Tetragonal La2Pd3CuGa4 from first principles

La2Pd3CuGa4 was derived from La2Pd3CuAl4 (P-4m2) by replacing Al by Ga.

How was it computed?
The geometry is from r2SCAN (VASP, 500 eV cutoff) under symmetry constraints. Values from PBEsol (VASP) and the machine-learned potential PET-OMAD-S follow a separate relaxation.

Computing times, on virtual CPUs of a shared Intel Xeon server
Method | k-points | One run
r2SCAN (VASP) | 7×7×3 | not given
r2SCAN (GPAW) | 7×7×3 | 9.3 min on 8 CPUs
PBEsol (VASP) | 7×7×3 | not given
rMS-RPBEl (VASP) | 7×7×3 | not given
PET-OMAD-S | n/a | under 1 s on 1 CPU
One run is the wall time to compute the 10-atom cell from scratch, at fixed geometry with those k-points, plus any analysis of its bands, orbitals and charges, which differs between methods.

The density of states is a broadened average over interpolated bands, and can be 20% or more from the value at the Fermi level itself.

Where are the atoms?
data_La2Pd3CuGa4
_symmetry_space_group_name_H-M 'P-4m2'
_symmetry_Int_Tables_number 115
_cell_length_a 4.406
_cell_length_b 4.406
_cell_length_c 9.979
_cell_angle_alpha 90
_cell_angle_beta 90
_cell_angle_gamma 90
loop_
_atom_site_label
_atom_site_fract_x
_atom_site_fract_y
_atom_site_fract_z
Ga1 0.5 0.5 0.5
Ga2 0 0 0.5
Ga3 0.5 0 0.1213
Cu1 0.5 0.5 0
Pd1 0 0 0
Pd2 0.5 0 0.3714
La1 0 0.5 0.2474

What is known of its stability?
At 0 K, PET-OMAD-S finds almost no stiffness against one strain.

What does the calculation predict?
Method | Formation energy (eV/atom) | Volume per atom (Å³) | Density of states at E_F (states/eV per atom)
r2SCAN | −0.780 | 19.37 | 0.60
PBEsol | −0.734 | 18.88 | 0.63
PET-OMAD-S | −0.705 | 18.87 | n/a

It has no band gap in r2SCAN. With 9×9×4 k-points in place of 7×7×3, r2SCAN gives a density of states at E_F of 0.65 states/eV per atom.